Relaxed structures: Sn2GeSi

In Sn2GeSi, one Sn atom in 16 (next to 4 Ge) was replaced by In or Bi. All runs used one cell of 32 atoms, in which the atoms and the lattice relaxed.

In substituting for Sn (next to 4 Ge) in Sn2GeSi (P3m1), 1 in 16, relaxed in r2SCAN:
{"group": "P3m1", "cell": {"a": 8.506, "c": 14.252}, "sites": [["Ge", "1a", 0, 0, 0.5925], ["Ge", "1b", "1/3", "2/3", 0.3423], ["Ge", "3d", 0.0004, 0.5002, 0.5924], ["Ge", "3d", 0.3285, 0.1643, 0.3406], ["In", "1a", 0, 0, 0.4087], ["Si", "1b", "1/3", "2/3", 0.172], ["Si", "1c", "2/3", "1/3", 0.6417], ["Si", "3d", 0.1659, 0.3317, 0.6425], ["Si", "3d", 0.3345, 0.1673, 0.1717], ["Sn", "1a", 0, 0, 0.1097], ["Sn", "1a", 0, 0, 0.9115], ["Sn", "1c", "2/3", "1/3", 0.8252], ["Sn", "3d", 0, 0.5, 0.912], ["Sn", "3d", 0.1671, 0.3343, 0.8253], ["Sn", "3d", 0.5, 0, 0.1094], ["Sn", "3d", 0.5021, 0.0042, 0.4051]]}

In substituting for Sn (next to 4 Ge) in Sn2GeSi (P3m1), 1 in 16, relaxed in PBEsol:
{"group": "P3m1", "cell": {"a": 8.473, "c": 14.209}, "sites": [["Ge", "1a", 0, 0, 0.5928], ["Ge", "1b", "1/3", "2/3", 0.3428], ["Ge", "3d", 0.0004, 0.5002, 0.5926], ["Ge", "3d", 0.3276, 0.1638, 0.3407], ["In", "1a", 0, 0, 0.4094], ["Si", "1b", "1/3", "2/3", 0.1723], ["Si", "1c", "2/3", "1/3", 0.6413], ["Si", "3d", 0.1659, 0.3319, 0.642], ["Si", "3d", 0.3344, 0.1672, 0.1715], ["Sn", "1a", 0, 0, 0.1094], ["Sn", "1a", 0, 0, 0.9115], ["Sn", "1c", "2/3", "1/3", 0.8247], ["Sn", "3d", 0.0001, 0.5001, 0.1094], ["Sn", "3d", 0.1673, 0.3345, 0.8249], ["Sn", "3d", 0.5, 0, 0.9123], ["Sn", "3d", 0.5024, 0.0047, 0.4052]]}

Bi substituting for Sn (next to 4 Ge) in Sn2GeSi (P3m1), 1 in 16, relaxed in r2SCAN:
{"group": "P3m1", "cell": {"a": 8.598, "c": 14.158}, "sites": [["Bi", "1a", 0, 0, 0.4066], ["Ge", "1a", 0, 0, 0.6035], ["Ge", "1b", "1/3", "2/3", 0.3397], ["Ge", "3d", 0.3478, 0.1739, 0.3388], ["Ge", "3d", 0.5001, 0.0003, 0.5968], ["Si", "1b", "1/3", "2/3", 0.1683], ["Si", "1c", "2/3", "1/3", 0.6424], ["Si", "3d", 0.1677, 0.3353, 0.6424], ["Si", "3d", 0.3353, 0.1676, 0.168], ["Sn", "1a", 0, 0, 0.1094], ["Sn", "1a", 0, 0, 0.9096], ["Sn", "1c", "2/3", "1/3", 0.8271], ["Sn", "3d", 0.0002, 0.5001, 0.9084], ["Sn", "3d", 0.0004, 0.5002, 0.1073], ["Sn", "3d", 0.0036, 0.5018, 0.409], ["Sn", "3d", 0.1665, 0.333, 0.827]]}

Bi substituting for Sn (next to 4 Ge) in Sn2GeSi (P3m1), 1 in 16, relaxed in PBEsol:
{"group": "P3m1", "cell": {"a": 8.552, "c": 14.129}, "sites": [["Bi", "1a", 0, 0, 0.4074], ["Ge", "1a", 0, 0, 0.6045], ["Ge", "1b", "1/3", "2/3", 0.3396], ["Ge", "3d", 0.348, 0.174, 0.3391], ["Ge", "3d", 0.5001, 0.0002, 0.5975], ["Si", "1b", "1/3", "2/3", 0.1683], ["Si", "1c", "2/3", "1/3", 0.6408], ["Si", "3d", 0.1678, 0.3355, 0.6409], ["Si", "3d", 0.3352, 0.1676, 0.1684], ["Sn", "1a", 0, 0, 0.11], ["Sn", "1a", 0, 0, 0.9105], ["Sn", "1c", "2/3", "1/3", 0.8252], ["Sn", "3d", 0.0002, 0.5001, 0.9093], ["Sn", "3d", 0.0003, 0.5001, 0.1078], ["Sn", "3d", 0.0042, 0.5021, 0.4098], ["Sn", "3d", 0.1664, 0.3329, 0.8251]]}
